Relaxed structures: Zr3C2

In Zr3C2, every Zr atom was replaced by Sc, Nb or Ta. Each began in the structure of Zr3C2, and the atoms and the lattice relaxed within its symmetry.

Zr3C2 (R-3c), relaxed in BLYP (VASP):
{"group": "R-3c", "cell": {"a": 5.821, "c": 16.374}, "sites": [["C", "12c", 0, 0, 0.1607], ["Zr", "18e", 0, 0.3237, 0.75]]}

Zr3C2 (R-3c), relaxed in SCAN+rVV10 (VASP):
{"group": "R-3c", "cell": {"a": 5.738, "c": 16.185}, "sites": [["C", "12c", 0, 0, 0.1615], ["Zr", "18e", 0, 0.3242, 0.75]]}

Zr3C2 (R-3c), relaxed in r2SCAN+SOC (our DFT code):
{"group": "R-3c", "cell": {"a": 5.748, "c": 16.234}, "sites": [["C", "12c", 0, 0, 0.1613], ["Zr", "18e", 0, 0.3239, 0.75]]}

Zr3C2 (R-3c), relaxed in HSE06 (our DFT code):
{"group": "R-3c", "cell": {"a": 5.721, "c": 16.163}, "sites": [["C", "12c", 0, 0, 0.1614], ["Zr", "18e", 0, 0.3235, 0.25]]}

Sc3C2 (R-3c), relaxed in r2SCAN+SOC (our DFT code):
{"group": "R-3c", "cell": {"a": 5.723, "c": 16.12}, "sites": [["C", "12c", 0, 0, 0.1539], ["Sc", "18e", 0, 0.3099, 0.75]]}

Nb3C2 (R-3c), relaxed in HSE06 (our DFT code):
{"group": "R-3c", "cell": {"a": 5.447, "c": 14.921}, "sites": [["C", "12c", 0, 0, 0.1592], ["Nb", "18e", 0, 0.3246, 0.75]]}

Ta3C2 (R-3c), relaxed in BLYP (VASP):
{"group": "R-3c", "cell": {"a": 5.539, "c": 15.154}, "sites": [["C", "12c", 0, 0, 0.1592], ["Ta", "18e", 0, 0.3254, 0.75]]}

Ta3C2 (R-3c), relaxed in SCAN+rVV10 (VASP):
{"group": "R-3c", "cell": {"a": 5.424, "c": 14.826}, "sites": [["C", "12c", 0, 0, 0.1598], ["Ta", "18e", 0, 0.3265, 0.25]]}

Ta3C2 (R-3c), relaxed in r2SCAN+SOC (our DFT code):
{"group": "R-3c", "cell": {"a": 5.445, "c": 14.917}, "sites": [["C", "12c", 0, 0, 0.1598], ["Ta", "18e", 0, 0.3262, 0.25]]}

Ta3C2 (R-3c), relaxed in HSE06 (our DFT code):
{"group": "R-3c", "cell": {"a": 5.44, "c": 14.866}, "sites": [["C", "12c", 0, 0, 0.1599], ["Ta", "18e", 0, 0.3262, 0.25]]}

Nb3C2 (R-3c), held on the lattice of Zr3C2, relaxed in r2SCAN (our DFT code):
{"group": "R-3c", "cell": {"a": 5.748, "c": 16.233}, "sites": [["C", "12c", 0, 0, 0.1583], ["Nb", "18e", 0, 0.3179, 0.75]]}

Nb3C2 (R-3c), held on the lattice of Zr3C2, relaxed in PBEsol (our DFT code):
{"group": "R-3c", "cell": {"a": 5.702, "c": 16.05}, "sites": [["C", "12c", 0, 0, 0.1586], ["Nb", "18e", 0, 0.3174, 0.75]]}

Nb3C2 (R-3c), held on the lattice of Zr3C2, relaxed in r2SCAN+SOC (our DFT code):
{"group": "R-3c", "cell": {"a": 5.748, "c": 16.234}, "sites": [["C", "12c", 0, 0, 0.1583], ["Nb", "18e", 0, 0.318, 0.25]]}

Nb3C2 (R-3c), held on the lattice of Zr3C2, relaxed in HSE06 (our DFT code):
{"group": "R-3c", "cell": {"a": 5.72, "c": 16.166}, "sites": [["C", "12c", 0, 0, 0.1585], ["Nb", "18e", 0, 0.3179, 0.75]]}
